Relaxed structures: RbBiO3

A uniaxial stress strained RbBiO3 along [110]. Positive strain is tensile. Indices refer to the conventional cell of the ordered crystal (Pm-3m). The atoms and the rest of the lattice relaxed, so that the only stress is the imposed one.

RbBiO3 (Pm-3m), -0.8% uniaxial strain along [110], relaxed in PBEsol (Quantum ESPRESSO):
{"group": "Cmmm", "cell": {"a": 5.982, "b": 6.05, "c": 4.267}, "sites": [["Bi", "2c", 0, 0.5, 0.5], ["O", "2b", 0, 0.5, 0], ["O", "4f", 0.25, 0.25, 0.5], ["Rb", "2a", 0, 0, 0]]}

RbBiO3 (Pm-3m), -1.6% uniaxial strain along [110], relaxed in PBEsol (Quantum ESPRESSO):
{"group": "Cmmm", "cell": {"a": 5.934, "b": 6.07, "c": 4.27}, "sites": [["Bi", "2c", 0, 0.5, 0.5], ["O", "2b", 0, 0.5, 0], ["O", "4f", 0.25, 0.25, 0.5], ["Rb", "2a", 0, 0, 0]]}

RbBiO3 (Pm-3m), -2.4% uniaxial strain along [110], relaxed in PBEsol (Quantum ESPRESSO):
{"group": "Cmmm", "cell": {"a": 5.885, "b": 6.092, "c": 4.273}, "sites": [["Bi", "2c", 0, 0.5, 0.5], ["O", "2b", 0, 0.5, 0], ["O", "4f", 0.25, 0.25, 0.5], ["Rb", "2a", 0, 0, 0]]}

RbBiO3 (Pm-3m), -2.4% uniaxial strain along [110], other dimensions held, relaxed in PBEsol (Quantum ESPRESSO):
{"group": "Cmmm", "cell": {"a": 5.885, "b": 6.03, "c": 4.264}, "sites": [["Bi", "2c", 0, 0.5, 0.5], ["O", "2b", 0, 0.5, 0], ["O", "4f", 0.25, 0.25, 0.5], ["Rb", "2a", 0, 0, 0]]}
